Relaxed structures: InB2N3

In InB2N3, every N atom was replaced by P or As. Each began in the structure of InB2N3, and the atoms and the lattice relaxed within its symmetry.

InB2P3 (P63/m), unstable to distortion according to a learned potential, relaxed in rVV10:
{"group": "P6_3/m", "cell": {"a": 6.152, "c": 7.205}, "sites": [["B", "2a", 0, 0, 0.25], ["B", "2d", "1/3", "2/3", 0.75], ["In", "2c", "1/3", "2/3", 0.25], ["P", "6h", 0.0603, 0.3332, 0.75]]}

InB2As3 (P63/m), unstable to distortion according to a learned potential, relaxed in r2SCAN+rVV10:
{"group": "P6_3/m", "cell": {"a": 6.377, "c": 7.206}, "sites": [["As", "6h", 0.0562, 0.3333, 0.75], ["B", "2a", 0, 0, 0.25], ["B", "2d", "1/3", "2/3", 0.75], ["In", "2c", "1/3", "2/3", 0.25]]}

InB2As3 (P63/m), unstable to distortion according to a learned potential, relaxed in rVV10:
{"group": "P6_3/m", "cell": {"a": 6.459, "c": 7.336}, "sites": [["As", "6h", 0.0574, 0.3331, 0.75], ["B", "2a", 0, 0, 0.25], ["B", "2d", "1/3", "2/3", 0.75], ["In", "2c", "1/3", "2/3", 0.25]]}
